Relaxed structures: SiO2

One point defect at a time was put into SiO2: O vacancy (site 2 of 2); Si vacancy; Li interstitial. The perfect cell has 24 atoms. Its lattice was held, and the atoms relaxed.

A neutral O vacancy (site 2 of 2) in SiO2 (Pna21), 24-atom cell, relaxed in PBE (VASP):
23
Lattice="-5.1372 0 -5.0971 5.1372 0 -5.0971 0 -7.1297 -5.0971" pbc="T T T"
O 0.926 -5.542 -12.783
Si -0.257 -4.436 -12.676
O 2.611 -6.928 -11.36
O -0.361 -3.775 -11.181
Si 0.088 -2.629 -10.098
O -0.934 -1.364 -10.014
O 0.169 -3.266 -8.612
Si 2.415 -6.392 -8.016
O 0.903 -5.748 -8.005
O 3.488 -5.151 -8.027
O -1.613 -5.001 -7.777
Si -2.723 -6.189 -7.691
Si -0.074 -4.502 -7.6
O -2.541 -0.001 -6.576
O 0.21 -3.939 -6.087
O -3.565 -2.083 -5.368
O -0.966 -1.629 -5.345
Si -2.425 -0.929 -5.255
Si 0.218 -2.687 -5.028
O 1.64 -1.908 -5.045
Si 2.713 -0.684 -4.898
O -2.578 -0.074 -3.869
O 0.025 -3.224 -3.514

A neutral Li interstitial in SiO2 (Pna21), 24-atom cell, relaxed in PBE (VASP):
25
Lattice="-5.1372 0 -5.0971 5.1372 0 -5.0971 0 -7.1297 -5.0971" pbc="T T T"
O 0.892 -5.702 -12.947
Si -0.176 -4.498 -12.749
O 2.572 -6.755 -11.179
O -2.497 -6.741 -11.207
O -0.122 -3.914 -11.224
O -0.851 -1.466 -10.368
Si 0.206 -2.692 -10.189
O 0.206 -3.244 -8.657
O 3.484 -5.071 -8.045
O -1.672 -5.049 -7.952
O 0.897 -5.707 -7.865
Si 2.414 -6.245 -7.651
Li -3.391 -2.151 -7.653
Si -2.731 -6.262 -7.636
Si -0.162 -4.487 -7.649
O -0.074 -3.976 -6.095
O -3.465 -2.045 -5.575
O 1.713 -2.109 -5.409
O -0.878 -1.539 -5.288
Si 0.225 -2.718 -5.117
Si -2.355 -0.884 -5.093
Si 2.772 -0.903 -5.103
O 0.27 -3.211 -3.521
O 2.529 -0.489 -3.502
O -2.55 -0.412 -3.55
